Relaxed structures from a DFT study of interstitial Li in InAs (F-43m)

They can include metastable forms and reference structures, such as a clean host or a free molecule. Learned potentials proposed many of the starting structures, and made any amorphous part.

A periodic cell (As27In27Li, charge +1), relaxed in r2SCAN+rVV10:
55
Lattice="9.1235 0 -9.1235 0 9.1235 -9.1235 9.1235 9.1235 0" pbc="T T T"
As 13.713 13.655 -16.753
As 10.674 10.622 -16.739
As 16.74 16.69 -16.741
In 6.122 9.128 -15.239
As 10.661 7.58 -13.695
As 7.619 10.623 -13.686
As 13.71 10.621 -13.712
As 10.657 13.665 -13.705
As 16.754 13.659 -13.707
As 13.709 16.699 -13.697
In 6.176 6.07 -12.161
In 9.152 9.107 -12.179
In 12.186 12.1 -12.179
In 6.091 12.153 -12.182
Li 12.175 15.24 -12.186
As 10.662 4.538 -10.662
As 13.692 7.579 -10.665
As 10.653 10.624 -10.651
As 16.734 10.623 -10.678
As 7.606 13.656 -10.653
As 13.702 13.669 -10.653
As 10.65 16.71 -10.659
As 7.637 7.604 -10.636
As 4.592 10.633 -10.644
In 9.111 0.013 -9.112
In 6.118 3.006 -9.116
In 3.057 6.076 -9.072
In 9.153 6.06 -9.142
In 6.105 9.116 -9.123
In 12.184 9.105 -9.148
In 3.057 12.152 -9.142
In 9.141 12.156 -9.137
As 7.618 4.556 -7.619
As 4.59 7.598 -7.602
As 10.649 7.598 -7.629
As 7.624 10.635 -7.616
As 13.688 10.62 -7.619
As 10.651 13.659 -7.608
In 12.184 6.07 -6.163
In 9.12 3.006 -6.115
In 0.026 6.07 -6.088
In 6.087 6.055 -6.089
In 3.055 9.101 -6.083
In 9.134 9.109 -6.098
In 6.106 12.152 -6.096
In 12.182 12.151 -6.094
As 4.569 4.538 -4.575
As 7.6 7.595 -4.593
As 10.646 10.632 -4.59
In 3.06 0.053 -3.054
In 3.056 6.061 -3.056
In 9.072 6.069 -3.059
In 6.084 9.099 -3.055
In 9.146 12.151 -3.053
In 6.091 6.071 -0.025

A periodic cell (As27In27Li, charge +1), relaxed in r2SCAN+rVV10:
55
Lattice="9.1235 0 -9.1235 0 9.1235 -9.1235 9.1235 9.1235 0" pbc="T T T"
As 10.609 10.675 -16.707
As 13.659 13.711 -16.722
As 16.7 16.754 -16.722
In 9.091 6.126 -15.187
In 6.115 9.166 -15.19
In 12.129 9.157 -15.193
In 15.162 12.193 -15.187
In 12.127 15.177 -15.193
As 10.611 7.636 -13.673
As 13.646 10.672 -13.675
As 10.603 13.71 -13.655
As 16.689 13.715 -13.684
As 13.648 16.762 -13.676
As 7.581 10.685 -13.648
In 12.128 6.125 -12.157
In 15.165 9.162 -12.158
In 12.135 12.189 -12.153
In 9.057 3.104 -12.114
In 6.062 6.098 -12.13
In 9.096 9.147 -12.149
In 3.017 9.165 -12.064
As 10.621 4.597 -10.626
As 7.566 7.642 -10.627
As 13.66 7.627 -10.643
As 4.546 10.702 -10.615
As 10.601 10.681 -10.64
As 16.68 10.668 -10.621
As 7.569 13.735 -10.638
As 13.638 13.717 -10.631
As 10.602 16.75 -10.615
In 12.135 9.158 -9.168
In 9.092 0.042 -9.1
In 6.063 3.099 -9.118
In 12.123 3.073 -9.097
In 3.006 6.12 -9.102
In 9.07 6.096 -9.119
In 15.173 6.122 -9.112
In 6.042 9.156 -9.105
In 9.086 12.211 -9.128
As 7.574 4.588 -7.57
As 4.522 7.641 -7.593
As 10.607 7.638 -7.591
As 7.554 10.703 -7.611
As 13.648 10.676 -7.588
As 10.587 13.727 -7.598
In 2.995 3.14 -6.07
In 9.099 3.067 -6.059
In 6.038 6.122 -6.079
In 9.012 9.172 -6.081
Li 12.079 9.146 -5.916
As 7.552 7.629 -4.552
As 4.531 4.606 -4.544
As 10.595 10.671 -4.516
In 6.054 3.092 -3.029
In 9.089 6.13 -3.034

A periodic cell (As64In64Li, charge +1), relaxed in r2SCAN+rVV10:
129
Lattice="-12.1647 0 12.1647 0 12.1647 12.1647 -12.1647 12.1647 0" pbc="T T T"
In -0.021 0.021 0.019
In -3.042 3.042 0.004
In -6.064 6.065 0.019
In -9.124 9.126 0.075
In -3.042 0.003 3.042
In -6.08 3.042 3.041
In -0.004 3.042 3.042
In -3.042 6.079 3.042
In -9.121 6.08 3.051
In -12.168 9.128 3.051
In -6.08 9.121 3.051
In -9.128 12.169 3.052
As -4.562 4.561 4.561
As -7.603 7.603 4.564
As -10.644 10.645 4.564
As -13.686 13.686 4.562
In -6.064 0.021 6.064
In -3.041 3.042 6.079
In -9.121 3.052 6.079
In -12.164 6.085 6.084
In -6.082 6.081 6.081
In -0.02 6.065 6.063
In -15.197 9.128 6.081
In -9.124 9.124 6.085
In -3.053 9.12 6.078
In -12.166 12.167 6.082
In -6.085 12.165 6.083
In -9.127 15.198 6.08
As -7.603 4.564 7.603
As -10.645 7.603 7.603
As -4.565 7.603 7.602
As -13.682 10.646 7.603
As -7.603 10.645 7.603
As -16.725 13.687 7.609
As -10.645 13.684 7.603
As -13.686 16.726 7.608
In -9.123 0.08 9.124
In -12.168 3.052 9.127
In -6.08 3.052 9.121
In -15.197 6.08 9.128
In -9.124 6.084 9.124
In -3.052 6.08 9.12
In -18.171 9.126 9.128
In -12.163 9.124 9.124
In -6.086 9.124 9.123
In -0.076 9.125 9.122
In -15.195 12.17 9.122
In -9.124 12.164 9.124
In -3.053 12.169 9.126
In -12.166 15.199 9.121
In -6.081 15.198 9.127
In -9.123 18.18 9.124
As -10.645 4.564 10.645
As -13.683 7.603 10.646
As -7.603 7.603 10.644
As -10.644 10.645 10.644
As -4.565 10.645 10.644
As -13.684 13.687 10.646
As -7.603 13.684 10.644
As -16.727 16.727 10.646
As -16.709 10.659 10.659
As -19.754 13.702 10.658
As -10.655 16.715 10.655
As -13.701 19.756 10.655
In -9.127 3.052 12.169
In -12.166 6.081 12.167
In -6.084 6.084 12.164
In -15.195 9.121 12.17
In -9.124 9.124 12.163
In -3.051 9.127 12.166
In -18.242 12.17 12.172
In -12.163 12.165 12.164
In -6.082 12.167 12.165
In -15.206 15.207 12.164
In -9.121 15.198 12.167
In -12.168 18.245 12.168
As -13.686 4.561 13.686
As -16.726 7.609 13.687
As -10.645 7.603 13.684
As -13.684 10.647 13.686
As -7.603 10.645 13.683
As -19.755 10.658 13.702
As -22.804 13.687 13.686
As -16.724 13.689 13.688
As -10.645 13.687 13.685
As -4.562 13.685 13.686
As -19.766 16.727 13.686
As -13.687 16.726 13.687
As -7.608 16.726 13.686
As -16.726 19.767 13.685
As -10.656 19.757 13.7
As -13.687 22.804 13.686
In -9.127 6.08 15.197
In -12.167 9.121 15.197
In -6.08 9.128 15.196
In -15.206 12.165 15.206
In -9.121 12.169 15.196
In -18.248 15.207 15.207
In -12.165 15.207 15.205
In -15.206 18.249 15.206
As -13.687 7.609 16.725
As -16.728 10.647 16.726
As -10.656 10.657 16.711
As -19.767 13.687 16.727
As -13.688 13.688 16.724
As -7.609 13.687 16.726
As -22.804 16.726 16.726
As -16.725 16.726 16.725
As -10.647 16.727 16.726
As -19.755 19.755 16.711
As -13.685 19.768 16.727
As -16.726 22.804 16.726
In -9.123 9.124 18.172
In -12.171 12.169 18.242
In -15.207 15.207 18.248
In -18.243 18.245 18.245
As -13.703 10.657 19.754
As -16.728 13.687 19.766
As -10.658 13.701 19.754
As -19.757 16.714 19.756
As -13.686 16.727 19.766
As -22.808 19.77 19.768
As -16.712 19.757 19.757
As -19.768 22.808 19.77
Li -21.292 21.328 21.282
As -13.687 13.687 22.803
As -16.726 16.726 22.804
As -19.769 19.771 22.809
As -22.808 22.809 22.807

A periodic cell (As27In27Li, charge +1), relaxed in HSE06:
55
Lattice="9.1235 0 -9.1235 0 9.1235 -9.1235 9.1235 9.1235 0" pbc="T T T"
As 13.713 13.655 -16.753
As 10.674 10.622 -16.739
As 16.74 16.69 -16.741
In 6.122 9.128 -15.239
As 10.661 7.58 -13.695
As 7.619 10.623 -13.686
As 13.71 10.621 -13.712
As 10.657 13.665 -13.705
As 16.754 13.659 -13.707
As 13.709 16.699 -13.697
In 6.176 6.07 -12.161
In 9.152 9.107 -12.179
In 12.186 12.1 -12.179
In 6.091 12.153 -12.182
Li 12.175 15.24 -12.186
As 10.662 4.538 -10.662
As 13.692 7.579 -10.665
As 10.653 10.624 -10.651
As 16.734 10.623 -10.678
As 7.606 13.656 -10.653
As 13.702 13.669 -10.653
As 10.65 16.71 -10.659
As 7.637 7.604 -10.636
As 4.592 10.633 -10.644
In 9.111 0.013 -9.112
In 6.118 3.006 -9.116
In 3.057 6.076 -9.072
In 9.153 6.06 -9.142
In 6.105 9.116 -9.123
In 12.184 9.105 -9.148
In 3.057 12.152 -9.142
In 9.141 12.156 -9.137
As 7.618 4.556 -7.619
As 4.59 7.598 -7.602
As 10.649 7.598 -7.629
As 7.624 10.635 -7.616
As 13.688 10.62 -7.619
As 10.651 13.659 -7.608
In 12.184 6.07 -6.163
In 9.12 3.006 -6.115
In 0.026 6.07 -6.088
In 6.087 6.055 -6.089
In 3.055 9.101 -6.083
In 9.134 9.109 -6.098
In 6.106 12.152 -6.096
In 12.182 12.151 -6.094
As 4.569 4.538 -4.575
As 7.6 7.595 -4.593
As 10.646 10.632 -4.59
In 3.06 0.053 -3.054
In 3.056 6.061 -3.056
In 9.072 6.069 -3.059
In 6.084 9.099 -3.055
In 9.146 12.151 -3.053
In 6.091 6.071 -0.025

A periodic cell (As27In27Li, net moment 1 μB), relaxed in HSE06:
55
Lattice="9.1235 0 -9.1235 0 9.1235 -9.1235 9.1235 9.1235 0" pbc="T T T"
As 13.711 13.656 -16.753
As 10.666 10.624 -16.742
As 16.742 16.698 -16.741
In 6.118 9.122 -15.239
In 9.126 12.134 -15.234
As 10.66 7.582 -13.697
As 7.618 10.625 -13.693
As 13.71 10.617 -13.71
As 10.662 13.669 -13.699
As 16.756 13.659 -13.705
As 13.704 16.703 -13.695
In 6.168 6.069 -12.173
In 9.146 9.107 -12.181
In 12.185 12.096 -12.178
In 6.095 12.152 -12.181
Li 12.178 15.239 -12.184
As 10.66 4.54 -10.66
As 13.697 7.58 -10.662
As 16.74 10.625 -10.668
As 7.606 13.658 -10.651
As 13.7 13.673 -10.659
As 10.657 16.706 -10.659
As 7.633 7.598 -10.643
As 4.588 10.634 -10.647
As 10.653 10.619 -10.65
In 9.115 0.003 -9.119
In 3.055 6.072 -9.075
In 9.148 6.061 -9.141
In 6.104 9.114 -9.129
In 12.186 9.105 -9.143
In 15.234 12.132 -9.123
In 3.055 12.152 -9.14
In 9.141 12.153 -9.137
In 6.095 15.196 -9.142
As 7.618 4.551 -7.619
As 4.587 7.597 -7.605
As 10.652 7.594 -7.627
As 7.622 10.633 -7.615
As 13.694 10.624 -7.616
As 10.651 13.66 -7.605
In 12.187 6.069 -6.159
In 0.019 6.072 -6.092
In 6.091 6.059 -6.092
In 3.052 9.105 -6.089
In 9.137 9.11 -6.098
In 6.102 12.153 -6.094
In 12.181 12.15 -6.096
As 4.573 4.54 -4.576
As 7.604 7.593 -4.589
As 10.65 10.634 -4.586
In 3.058 0.048 -3.054
In 3.055 6.063 -3.055
In 9.076 6.069 -3.055
In 6.091 9.103 -3.051
In 9.143 12.15 -3.053

A periodic cell (As27In27Li, charge +1), relaxed in DD-RSH-CAM:
55
Lattice="9.1235 0 -9.1235 0 9.1235 -9.1235 9.1235 9.1235 0" pbc="T T T"
As 13.713 13.655 -16.753
As 10.674 10.622 -16.739
As 16.74 16.69 -16.741
In 6.122 9.128 -15.239
As 10.661 7.58 -13.695
As 7.619 10.623 -13.686
As 13.71 10.621 -13.712
As 10.657 13.665 -13.705
As 16.754 13.659 -13.707
As 13.709 16.699 -13.697
In 6.176 6.07 -12.161
In 9.152 9.107 -12.179
In 12.186 12.1 -12.179
In 6.091 12.153 -12.182
Li 12.175 15.24 -12.186
As 10.662 4.538 -10.662
As 13.692 7.579 -10.665
As 10.653 10.624 -10.651
As 16.734 10.623 -10.678
As 7.606 13.656 -10.653
As 13.702 13.669 -10.653
As 10.65 16.71 -10.659
As 7.637 7.604 -10.636
As 4.592 10.633 -10.644
In 9.111 0.013 -9.112
In 6.118 3.006 -9.116
In 3.057 6.076 -9.072
In 9.153 6.06 -9.142
In 6.105 9.116 -9.123
In 12.184 9.105 -9.148
In 3.057 12.152 -9.142
In 9.141 12.156 -9.137
As 7.618 4.556 -7.619
As 4.59 7.598 -7.602
As 10.649 7.598 -7.629
As 7.624 10.635 -7.616
As 13.688 10.62 -7.619
As 10.651 13.659 -7.608
In 12.184 6.07 -6.163
In 9.12 3.006 -6.115
In 0.026 6.07 -6.088
In 6.087 6.055 -6.089
In 3.055 9.101 -6.083
In 9.134 9.109 -6.098
In 6.106 12.152 -6.096
In 12.182 12.151 -6.094
As 4.569 4.538 -4.575
As 7.6 7.595 -4.593
As 10.646 10.632 -4.59
In 3.06 0.053 -3.054
In 3.056 6.061 -3.056
In 9.072 6.069 -3.059
In 6.084 9.099 -3.055
In 9.146 12.151 -3.053
In 6.091 6.071 -0.025

A periodic cell (As27In27Li, net moment 1 μB), relaxed in DD-RSH-CAM:
55
Lattice="9.1235 0 -9.1235 0 9.1235 -9.1235 9.1235 9.1235 0" pbc="T T T"
As 13.712 13.656 -16.754
As 10.665 10.624 -16.742
As 16.742 16.699 -16.741
In 9.127 12.134 -15.233
In 15.24 18.243 -15.238
As 10.66 7.582 -13.697
As 7.618 10.625 -13.693
As 13.711 10.617 -13.71
As 10.663 13.671 -13.698
As 16.757 13.659 -13.706
As 13.703 16.702 -13.694
In 6.169 6.069 -12.173
In 9.146 9.107 -12.181
In 12.185 12.095 -12.178
In 6.095 12.151 -12.182
Li 12.177 15.239 -12.184
As 10.66 4.54 -10.66
As 13.696 7.58 -10.662
As 16.739 10.625 -10.667
As 7.605 13.657 -10.651
As 13.699 13.674 -10.659
As 10.658 16.706 -10.66
As 7.634 7.599 -10.642
As 4.589 10.635 -10.646
As 10.653 10.619 -10.649
In 3.054 6.072 -9.074
In 9.149 6.061 -9.141
In 6.104 9.114 -9.129
In 12.186 9.106 -9.143
In 18.24 9.125 -9.12
In 15.233 12.133 -9.125
In 3.054 12.152 -9.14
In 9.141 12.153 -9.137
In 6.095 15.196 -9.142
As 7.618 4.551 -7.619
As 4.588 7.597 -7.604
As 10.651 7.595 -7.628
As 7.622 10.633 -7.615
As 13.694 10.624 -7.616
As 10.651 13.66 -7.605
In 12.187 6.069 -6.16
In 0.019 6.072 -6.092
In 6.09 6.058 -6.092
In 3.051 9.105 -6.089
In 9.137 9.11 -6.098
In 12.181 12.15 -6.096
In 6.103 12.153 -6.094
As 4.573 4.54 -4.575
As 7.604 7.593 -4.59
As 10.65 10.634 -4.587
In 3.058 0.048 -3.054
In 3.055 6.063 -3.055
In 9.075 6.069 -3.055
In 6.091 9.103 -3.051
In 9.143 12.149 -3.053
